Relaxed structures: AgBiO3

A uniaxial stress strained AgBiO3 along [0001]. Positive strain is tensile. The atoms and the rest of the lattice relaxed, so that the only stress is the imposed one.

AgBiO3 (R-3), unstable to distortion according to a learned potential, relaxed in r2SCAN:
{"group": "R-3", "cell": {"a": 5.682, "c": 15.791}, "sites": [["Ag", "6c", 0, 0, 0.1321], ["Bi", "6c", 0, 0, 0.3426], ["O", "18f", 0.0152, 0.3863, 0.9249]]}

AgBiO3 (R-3), +1.2% uniaxial strain along [0001], relaxed in r2SCAN:
{"group": "R-3", "cell": {"a": 5.667, "c": 15.981}, "sites": [["Ag", "6c", 0, 0, 0.1336], ["Bi", "6c", 0, 0, 0.3424], ["O", "18f", 0.0151, 0.3857, 0.9256]]}

AgBiO3 (R-3), +1.2% uniaxial strain along [0001], relaxed in PBEsol:
{"group": "R-3", "cell": {"a": 5.68, "c": 15.585}, "sites": [["Ag", "6c", 0, 0, 0.1332], ["Bi", "6c", 0, 0, 0.3441], ["O", "18f", 0.0184, 0.3833, 0.9231]]}

AgBiO3 (R-3), +2.4% uniaxial strain along [0001], relaxed in r2SCAN:
{"group": "R-3", "cell": {"a": 5.651, "c": 16.17}, "sites": [["Ag", "6c", 0, 0, 0.1349], ["Bi", "6c", 0, 0, 0.3421], ["O", "18f", 0.0149, 0.6298, 0.9262]]}

AgBiO3 (R-3), +2.4% uniaxial strain along [0001], relaxed in PBEsol:
{"group": "R-3", "cell": {"a": 5.664, "c": 15.77}, "sites": [["Ag", "6c", 0, 0, 0.1348], ["Bi", "6c", 0, 0, 0.3439], ["O", "18f", 0.0184, 0.3828, 0.9237]]}

AgBiO3 (R-3), +3.6% uniaxial strain along [0001], relaxed in r2SCAN:
{"group": "R-3", "cell": {"a": 5.636, "c": 16.36}, "sites": [["Ag", "6c", 0, 0, 0.136], ["Bi", "6c", 0, 0, 0.3419], ["O", "18f", 0.0148, 0.6303, 0.9269]]}

AgBiO3 (R-3), +3.6% uniaxial strain along [0001], relaxed in PBEsol:
{"group": "R-3", "cell": {"a": 5.648, "c": 15.955}, "sites": [["Ag", "6c", 0, 0, 0.1362], ["Bi", "6c", 0, 0, 0.3437], ["O", "18f", 0.0183, 0.3822, 0.9243]]}

AgBiO3 (R-3), +3.6% uniaxial strain along [0001], other dimensions held, relaxed in r2SCAN:
{"group": "R-3", "cell": {"a": 5.682, "c": 16.36}, "sites": [["Ag", "6c", 0, 0, 0.1341], ["Bi", "6c", 0, 0, 0.3414], ["O", "18f", 0.0141, 0.385, 0.9272]]}

AgBiO3 (R-3), +3.6% uniaxial strain along [0001], other dimensions held, relaxed in PBEsol:
{"group": "R-3", "cell": {"a": 5.697, "c": 15.955}, "sites": [["Ag", "6c", 0, 0, 0.1342], ["Bi", "6c", 0, 0, 0.3431], ["O", "18f", 0.0173, 0.635, 0.9247]]}
